Relaxed structures: Zr4CN3

One point defect at a time was put into Zr4CN3: N vacancy; Zr vacancy (next to 2 C and 4 N); C interstitial. The perfect cell has 32 atoms. Its lattice was held, and the atoms relaxed.

A neutral N vacancy in Zr4CN3 (Pm-3m), 32-atom cell, relaxed in PBEsol (VASP):
{"group": "I4/mmm", "cell": {"a": 9.167, "c": 9.167}, "sites": [["C", "8h", 0.2485, 0.2485, 0], ["N", "2b", 0, 0, 0.5], ["N", "4c", 0, 0.5, 0], ["N", "16n", 0, 0.2498, 0.2495], ["Zr", "4d", 0, 0.5, 0.25], ["Zr", "4e", 0, 0, 0.2595], ["Zr", "8f", 0.25, 0.25, 0.25], ["Zr", "8i", 0, 0.2593, 0], ["Zr", "8j", 0, 0.2481, 0.5]]}

A neutral Zr vacancy (next to 2 C and 4 N) in Zr4CN3 (Pm-3m), 32-atom cell, relaxed in PBEsol (VASP):
{"group": "I4/mmm", "cell": {"a": 9.167, "c": 9.167}, "sites": [["C", "4d", 0, 0.5, 0.25], ["C", "4e", 0, 0, 0.2421], ["N", "8f", 0.25, 0.25, 0.25], ["N", "8i", 0, 0.2511, 0], ["N", "8j", 0, 0.2584, 0.5], ["Zr", "2a", 0, 0, 0], ["Zr", "4c", 0, 0.5, 0], ["Zr", "8h", 0.2457, 0.2457, 0.5], ["Zr", "16n", 0, 0.2472, 0.2537]]}

A neutral C interstitial in Zr4CN3 (Pm-3m), 32-atom cell, relaxed in PBEsol (VASP):
33
Lattice="4.5836 4.5836 4.5836 -4.5836 4.5836 -4.5836 -4.5836 -4.5836 4.5836" pbc="T T T"
Zr -4.613 4.516 -2.334
C -2.297 4.559 -2.297
N -1.508 5.426 -1.508
Zr -0.139 6.779 -0.139
N -2.325 2.246 -0.003
Zr -4.612 2.265 0.004
Zr -0.025 2.266 -0.025
C -0.031 9.102 -0.031
Zr -2.356 4.477 0.078
C 0.07 4.464 0.07
Zr -4.506 -0.106 2.228
N -2.301 -0.032 2.249
N -4.466 2.384 2.183
Zr 2.174 2.393 2.174
N -0.033 6.849 2.23
Zr 2.24 6.851 2.24
Zr -2.28 2.254 2.295
N -0.035 2.271 2.271
N -2.335 4.552 2.283
Zr -0.034 4.594 2.276
N 2.262 4.59 2.262
Zr -2.289 6.837 2.303
N -2.313 -2.313 4.548
Zr -2.308 0.01 4.55
Zr 2.272 4.578 4.548
C -0.032 -0.029 4.565
N -2.353 2.265 4.551
Zr 0.004 2.265 4.555
Zr -2.334 4.516 4.554
C -0.018 4.555 4.551
N 2.183 2.384 4.701
N -0.003 2.246 6.842
Zr -0.036 -0.005 6.856
